Computed properties of TaSn3S4Te4 (Pm)

This crystal was modelled from TaMo3S4Te4 (Pm; itself made from MoS2 by substitution) by replacing Mo by Sn.

Method
We optimised the atoms and lattice with plane-wave r2SCAN+D3(BJ) in VASP, keeping the symmetry. For comparison we relaxed it with rev-vdW-DF2 (VASP).

Computing times, on virtual CPUs of a shared AMD EPYC server
Method | k-points | One run
r2SCAN+D3(BJ) (VASP) | 5×9×2 | not given
r2SCAN+D3(BJ) (GPAW) | 5×9×2 | 6.3 min on 8 CPUs
rev-vdW-DF2 (VASP) | 5×9×2 | not given
One run is the wall time to compute the 12-atom cell from scratch, at fixed geometry with those k-points, plus any analysis of its bands, orbitals and charges, which differs between methods.

An atom moved by 1.3 Å as the cell relaxed, so its bonds may not be those that it was built with. A machine-learned potential finds that this structure, once disturbed, distorts and gains at least 28 meV per atom. The formation energy's elemental references include the S8 molecule. The density of states is a broadened average over interpolated bands, and can be 20% or more from the value at the Fermi level itself.

Structure
data_TaSn3S4Te4
_symmetry_space_group_name_H-M 'Pm'
_symmetry_Int_Tables_number 6
_cell_length_a 6.685
_cell_length_b 3.737
_cell_length_c 14.366
_cell_angle_alpha 90
_cell_angle_beta 90.56
_cell_angle_gamma 90
loop_
_atom_site_label
_atom_site_fract_x
_atom_site_fract_y
_atom_site_fract_z
S1 0.6194 0.5 0.6207
S2 0.7813 0 0.3525
S3 0.1084 0 0.5966
S4 0.3816 0.5 0.1583
Sn1 0.795 0 0.7194
Sn2 0.1771 0 0.2577
Sn3 0.2721 0.5 0.6926
Te1 0.6501 0.5 0.9452
Te2 0.8237 0 0.1256
Te3 0.3579 0.5 0.3987
Te4 0.3759 0 0.8706
Ta1 0.6575 0.5 0.2622

Properties
Property | Method and value
Formation energy (eV/atom) | r2SCAN+D3(BJ) gives −0.313, rev-vdW-DF2 gives −0.307
Volume per atom (Å³) | r2SCAN+D3(BJ) gives 29.91, rev-vdW-DF2 gives 29.74
Density of states within 0.4 eV of E_F (states/eV per atom) | r2SCAN+D3(BJ) gives 0.28, rev-vdW-DF2 gives 0.34

It has no band gap in r2SCAN+D3(BJ), and the states at the Fermi level are mainly Te p and Ta d.